Relaxed structures: Fe5Co2MnNi2

A uniaxial stress strained Fe5Co2MnNi2 along [100]. Positive strain is tensile. Indices refer to the conventional cell of the ordered crystal (P4/mmm). The atoms and the rest of the lattice relaxed, so that the only stress is the imposed one.

Fe5Co2MnNi2 (P4/mmm), -1% uniaxial strain along [100], spin-polarized, relaxed in PBEsol (VASP):
{"group": "Pmmm", "cell": {"a": 2.821, "b": 2.875, "c": 13.486}, "sites": [["Co", "2t", 0.5, 0.5, 0.2028], ["Fe", "1c", 0, 0, 0.5], ["Fe", "2q", 0, 0, 0.0999], ["Fe", "2q", 0, 0, 0.3014], ["Mn", "1f", 0.5, 0.5, 0], ["Ni", "2t", 0.5, 0.5, 0.4017]]}

Fe5Co2MnNi2 (P4/mmm), -2% uniaxial strain along [100], spin-polarized, relaxed in PBEsol (VASP):
{"group": "Pmmm", "cell": {"a": 2.792, "b": 2.905, "c": 13.474}, "sites": [["Co", "2t", 0.5, 0.5, 0.2028], ["Fe", "1c", 0, 0, 0.5], ["Fe", "2q", 0, 0, 0.0999], ["Fe", "2q", 0, 0, 0.3013], ["Mn", "1f", 0.5, 0.5, 0], ["Ni", "2t", 0.5, 0.5, 0.4017]]}

Fe5Co2MnNi2 (P4/mmm), -3% uniaxial strain along [100], spin-polarized, relaxed in PBEsol (VASP):
{"group": "Pmmm", "cell": {"a": 2.764, "b": 2.939, "c": 13.442}, "sites": [["Co", "2t", 0.5, 0.5, 0.2028], ["Fe", "1c", 0, 0, 0.5], ["Fe", "2q", 0, 0, 0.0999], ["Fe", "2q", 0, 0, 0.3013], ["Mn", "1f", 0.5, 0.5, 0], ["Ni", "2t", 0.5, 0.5, 0.4017]]}

Fe5Co2MnNi2 (P4/mmm), -3% uniaxial strain along [100], other dimensions held, spin-polarized, relaxed in PBEsol (VASP):
{"group": "Pmmm", "cell": {"a": 2.764, "b": 2.849, "c": 13.479}, "sites": [["Co", "2t", 0.5, 0.5, 0.2023], ["Fe", "1c", 0, 0, 0.5], ["Fe", "2q", 0, 0, 0.0997], ["Fe", "2q", 0, 0, 0.3006], ["Mn", "1f", 0.5, 0.5, 0], ["Ni", "2t", 0.5, 0.5, 0.4009]]}
